Relaxed structures: Cs2SrZn2S4

Films of Cs2SrZn2S4 with (010) faces were cut to different thicknesses. Each has the bulk's composition, and bare surfaces. Indices refer to the conventional cell of the ordered crystal (C2/m). The in-plane lattice was held at the bulk's, and all atoms relaxed.

Cs2SrZn2S4 (C2/m), relaxed in r2SCAN+D3(BJ)-ATM:
{"group": "C2/m", "cell": {"a": 15.818, "b": 4.094, "c": 8.159, "beta": 109.69}, "sites": [["Cs", "4i", 0.1308, 0, 0.5405], ["S", "4i", 0.0313, 0.5, 0.7697], ["S", "4i", 0.2054, 0, 0.1442], ["Sr", "2a", 0, 0, 0], ["Zn", "4i", 0.1723, 0.5, 0.9679]]}

The (010) surface of Cs2SrZn2S4 (C2/m), 4.1 Å film, relaxed in HSE06:
18
Lattice="15.3064 -0.0054 0 -1.4865 8.1018 0 0 0 15.0333" pbc="T T F"
S 0.307 2.747 6.204
S 13.513 5.35 6.204
Sr 0 0 6.624
Cs 9.357 1.108 6.56
Cs 4.463 6.989 6.56
Zn 2.359 2.364 6.78
Zn 11.461 5.733 6.78
S 2.905 0.225 7.546
S 4.005 3.823 7.488
S 9.815 4.273 7.488
S 10.915 7.871 7.546
Zn 4.551 1.685 8.253
Zn 9.269 6.412 8.253
Sr 6.91 4.048 8.41
Cs 12.859 2.935 8.473
Cs 0.961 5.161 8.473
S 6.603 1.302 8.83
S 7.217 6.795 8.83

The (010) surface of Cs2SrZn2S4 (C2/m), 4.1 Å film, relaxed in PBEsol:
18
Lattice="15.0287 0.0019 0 -1.4557 7.9585 0 0 0 15.0333" pbc="T T F"
S 0.302 2.739 6.17
S 13.271 5.222 6.17
Sr 0 0 6.603
Cs 9.18 1.075 6.563
Cs 4.393 6.886 6.563
Zn 2.322 2.316 6.784
Zn 11.251 5.644 6.784
S 2.846 0.197 7.55
S 3.941 3.784 7.484
S 9.632 4.177 7.484
S 10.727 7.764 7.55
Zn 4.465 1.664 8.25
Zn 9.108 6.297 8.25
Sr 6.786 3.98 8.431
Cs 12.636 2.907 8.471
Cs 0.937 5.053 8.471
S 6.484 1.241 8.864
S 7.089 6.719 8.864

The (010) surface of Cs2SrZn2S4 (C2/m), 4.1 Å film, relaxed in r2SCAN:
18
Lattice="15.2351 -0.0348 0 -1.4952 8.0835 0 0 0 15.0333" pbc="T T F"
S 0.324 2.762 6.179
S 13.416 5.287 6.179
Cs 9.311 1.085 6.53
Cs 4.429 6.964 6.53
Sr 0 0 6.575
Zn 2.348 2.355 6.795
Zn 11.392 5.694 6.795
S 2.881 0.218 7.537
S 3.989 3.806 7.496
S 9.751 4.242 7.496
S 10.859 7.831 7.537
Zn 4.522 1.669 8.238
Zn 9.217 6.379 8.238
Cs 12.795 2.905 8.503
Sr 6.87 4.024 8.459
Cs 0.945 5.144 8.503
S 6.546 1.262 8.855
S 7.194 6.786 8.855

The (010) surface of Cs2SrZn2S4 (C2/m), 4.1 Å film, relaxed in r2SCAN+D3(BJ)-ATM:
18
Lattice="15.1628 -0.0513 0 -1.4969 8.02 0 0 0 15.0333" pbc="T T F"
S 0.337 2.764 6.134
S 13.329 5.205 6.134
Sr 0 0 6.505
Cs 9.252 1.063 6.521
Cs 4.414 6.906 6.521
Zn 2.347 2.344 6.776
Zn 11.319 5.624 6.776
S 2.86 0.2 7.506
S 3.973 3.785 7.527
S 9.693 4.184 7.527
S 10.806 7.769 7.506
Zn 4.486 1.64 8.257
Zn 9.18 6.329 8.257
Cs 12.744 2.87 8.512
Sr 6.833 3.984 8.528
Cs 0.922 5.098 8.512
S 6.496 1.221 8.899
S 7.17 6.748 8.899

The (010) surface of Cs2SrZn2S4 (C2/m), 6.1 Å film, relaxed in HSE06:
27
Lattice="15.3064 -0.0054 0 -1.4865 8.1018 0 0 0 17.0666" pbc="T T F"
Cs 9.997 0.895 6.367
Cs 3.823 7.201 6.367
S 0.196 2.127 6.47
S 4.147 3.427 6.465
S 9.673 4.669 6.465
S 13.624 5.97 6.47
Sr 6.91 4.048 6.648
Zn 2.307 2.088 6.774
Zn 11.513 6.008 6.774
Sr 0 0 8.533
S 3.209 0.533 8.533
S 7.051 1.897 8.533
Zn 4.729 2.38 8.533
Cs 12.978 3.184 8.533
Cs 0.842 4.913 8.533
Zn 9.091 5.716 8.533
S 6.769 6.199 8.533
S 10.611 7.563 8.533
Zn 2.307 2.088 10.293
Zn 11.513 6.008 10.293
Sr 6.91 4.048 10.418
S 0.196 2.127 10.596
S 4.147 3.427 10.602
S 9.673 4.669 10.602
S 13.624 5.97 10.596
Cs 9.997 0.895 10.7
Cs 3.823 7.201 10.7

The (010) surface of Cs2SrZn2S4 (C2/m), 6.1 Å film, relaxed in PBEsol:
27
Lattice="15.0287 0.0019 0 -1.4557 7.9585 0 0 0 17.0666" pbc="T T F"
Cs 9.795 0.834 6.421
Cs 3.778 7.126 6.421
S 0.14 2.106 6.477
S 4.041 3.4 6.49
S 9.532 4.56 6.49
S 13.433 5.854 6.477
Sr 6.786 3.98 6.665
Zn 2.231 2.055 6.812
Zn 11.342 5.905 6.812
Sr 0 0 8.533
S 3.124 0.523 8.533
S 6.915 1.834 8.533
Zn 4.619 2.376 8.533
Cs 12.721 3.134 8.533
Cs 0.852 4.826 8.533
Zn 8.954 5.584 8.533
S 6.658 6.126 8.533
S 10.449 7.437 8.533
Zn 2.231 2.055 10.255
Zn 11.342 5.905 10.255
Sr 6.786 3.98 10.402
Cs 9.795 0.834 10.645
S 0.14 2.106 10.59
S 4.041 3.4 10.577
S 9.532 4.56 10.577
S 13.433 5.854 10.59
Cs 3.778 7.126 10.645

The (010) surface of Cs2SrZn2S4 (C2/m), 6.1 Å film, relaxed in r2SCAN:
27
Lattice="15.2351 -0.0348 0 -1.4952 8.0835 0 0 0 17.0666" pbc="T T F"
Cs 9.957 0.842 6.369
Cs 3.783 7.207 6.369
S 0.175 2.125 6.456
S 4.095 3.42 6.482
S 9.644 4.629 6.482
S 13.565 5.923 6.456
Sr 6.87 4.024 6.648
Zn 2.269 2.08 6.793
Zn 11.471 5.969 6.793
Sr 0 0 8.533
S 3.16 0.536 8.533
S 6.99 1.858 8.533
Zn 4.684 2.374 8.533
Cs 12.879 3.142 8.533
Cs 0.861 4.906 8.533
Zn 9.056 5.675 8.533
S 6.75 6.191 8.533
S 10.58 7.513 8.533
Zn 2.269 2.08 10.274
Zn 11.471 5.969 10.274
Sr 6.87 4.024 10.419
S 0.175 2.125 10.61
S 4.095 3.42 10.585
S 9.644 4.629 10.585
S 13.565 5.923 10.61
Cs 9.957 0.842 10.698
Cs 3.783 7.207 10.698

The (010) surface of Cs2SrZn2S4 (C2/m), 6.1 Å film, relaxed in r2SCAN+D3(BJ)-ATM:
27
Lattice="15.1628 -0.0513 0 -1.4969 8.02 0 0 0 17.0666" pbc="T T F"
Cs 9.92 0.831 6.371
Cs 3.746 7.138 6.371
S 0.147 2.112 6.451
S 4.06 3.403 6.484
S 9.606 4.565 6.484
S 13.519 5.857 6.451
Sr 6.833 3.984 6.645
Zn 2.239 2.059 6.788
Zn 11.427 5.91 6.788
Sr 0 0 8.533
S 3.127 0.524 8.533
S 6.947 1.826 8.533
Zn 4.648 2.357 8.533
Cs 12.802 3.097 8.533
Cs 0.864 4.871 8.533
Zn 9.018 5.611 8.533
S 6.719 6.142 8.533
S 10.539 7.444 8.533
Zn 2.239 2.059 10.279
Zn 11.427 5.91 10.279
Sr 6.833 3.984 10.421
S 0.147 2.112 10.616
S 4.06 3.403 10.582
S 9.606 4.565 10.582
S 13.519 5.857 10.616
Cs 9.92 0.831 10.695
Cs 3.746 7.138 10.695

The (010) surface of Cs2SrZn2S4 (C2/m), 8.1 Å film, relaxed in HSE06:
36
Lattice="15.3064 -0.0054 0 -1.4865 8.1018 0 0 0 19.1" pbc="T T F"
S 0.244 2.146 6.311
S 13.576 5.95 6.311
S 4.062 3.592 6.593
S 9.758 4.505 6.593
Cs 9.729 0.793 6.69
Cs 4.091 7.303 6.69
Zn 2.351 2.077 6.762
Sr 6.91 4.048 6.772
Zn 11.469 6.02 6.762
Cs 12.863 3.173 8.142
Cs 0.957 4.924 8.142
Sr 0 0 8.172
S 3.088 0.532 8.503
S 10.732 7.565 8.503
S 6.886 1.903 8.562
Zn 4.635 2.44 8.605
Zn 9.184 5.656 8.605
S 6.934 6.194 8.562
Zn 2.274 1.608 10.495
S 0.024 2.145 10.538
S 13.796 5.951 10.538
Zn 11.545 6.489 10.495
S 3.822 3.517 10.597
S 9.998 4.58 10.597
Sr 6.91 4.048 10.928
Cs 9.353 0.87 10.958
Cs 4.467 7.226 10.958
Sr 0 0 12.328
Zn 4.559 1.971 12.338
Zn 9.261 6.125 12.338
Cs 12.487 3.25 12.41
Cs 1.333 4.847 12.41
S 2.848 0.456 12.507
S 10.972 7.64 12.507
S 6.666 1.902 12.789
S 7.154 6.194 12.789

The (010) surface of Cs2SrZn2S4 (C2/m), 8.1 Å film, relaxed in r2SCAN:
36
Lattice="15.2351 -0.0348 0 -1.4952 8.0835 0 0 0 19.1" pbc="T T F"
S 0.218 2.148 6.343
S 13.522 5.9 6.343
Cs 9.731 0.774 6.641
S 4.019 3.553 6.589
S 9.721 4.496 6.589
Cs 4.009 7.274 6.641
Sr 6.87 4.024 6.737
Zn 2.31 2.062 6.803
Zn 11.43 5.986 6.803
Sr 0 0 8.214
Cs 12.766 3.146 8.227
Cs 0.974 4.903 8.227
S 3.061 0.524 8.533
S 6.851 1.873 8.532
S 6.889 6.176 8.532
S 10.679 7.525 8.533
Zn 4.615 2.418 8.59
Zn 9.125 5.631 8.59
Zn 2.255 1.606 10.51
Zn 11.485 6.442 10.51
S 0.019 2.152 10.568
S 3.809 3.5 10.567
S 9.931 4.548 10.567
S 13.721 5.897 10.568
Cs 9.339 0.843 10.873
Sr 6.87 4.024 10.886
Cs 4.401 7.205 10.873
Zn 4.56 1.962 12.297
Zn 9.18 6.087 12.297
Sr 0 0 12.363
S 2.851 0.472 12.511
Cs 12.374 3.215 12.459
Cs 1.366 4.834 12.459
S 10.889 7.577 12.511
S 6.652 1.876 12.757
S 7.088 6.173 12.757

The (010) surface of Cs2SrZn2S4 (C2/m), 8.1 Å film, relaxed in r2SCAN+D3(BJ)-ATM:
36
Lattice="15.1628 -0.0513 0 -1.4969 8.02 0 0 0 19.1" pbc="T T F"
S 0.184 2.14 6.372
S 13.482 5.829 6.372
Cs 9.709 0.764 6.617
S 3.987 3.523 6.582
S 9.679 4.446 6.582
Cs 3.957 7.204 6.617
Sr 6.833 3.984 6.713
Zn 2.278 2.04 6.81
Zn 11.388 5.928 6.81
Sr 0 0 8.247
Cs 12.688 3.107 8.282
Cs 0.978 4.862 8.282
S 3.041 0.506 8.543
S 6.82 1.843 8.511
S 6.846 6.126 8.511
S 10.625 7.462 8.543
Zn 4.59 2.394 8.582
Zn 9.076 5.574 8.582
Zn 2.243 1.59 10.518
Zn 11.423 6.379 10.518
S 0.013 2.142 10.589
S 3.792 3.478 10.557
S 9.874 4.491 10.557
S 13.653 5.827 10.589
Cs 9.308 0.826 10.818
Cs 4.358 7.143 10.818
Sr 6.833 3.984 10.853
Zn 4.555 1.944 12.29
Zn 9.111 6.025 12.29
Sr 0 0 12.387
S 2.846 0.461 12.517
Cs 12.287 3.169 12.483
Cs 1.379 4.8 12.483
S 10.82 7.507 12.517
S 6.649 1.845 12.728
S 7.017 6.124 12.728
